Relaxed structures: SiO2

In SiO2, a fraction x of the Si atoms was replaced by Ge. Every composition used one cell of 12 atoms with 4 of these sites, and the atoms and the lattice relaxed.

SiO2 (P41212), relaxed in RPBE (SIESTA):
{"group": "P4_12_12", "cell": {"a": 4.981, "c": 6.852}, "sites": [["O", "8b", 0.1264, 0.2339, 0.8076], ["Si", "4a", 0.1915, 0.8085, 0.25]]}

SiGeO4 (C2221), relaxed in RPBE (SIESTA):
{"group": "C222_1", "cell": {"a": 7.145, "b": 7.151, "c": 7.045}, "sites": [["Ge", "4b", 0, 0.3139, 0.75], ["O", "8c", 0.049, 0.1838, 0.9604], ["O", "8c", 0.1916, 0.466, 0.6954], ["Si", "4a", 0.185, 0, 0]]}

GeO2 (P41212), relaxed in RPBE (SIESTA):
{"group": "P4_12_12", "cell": {"a": 5.141, "c": 7.371}, "sites": [["Ge", "4a", 0.1818, 0.8182, 0.25], ["O", "8b", 0.1617, 0.2267, 0.7912]]}
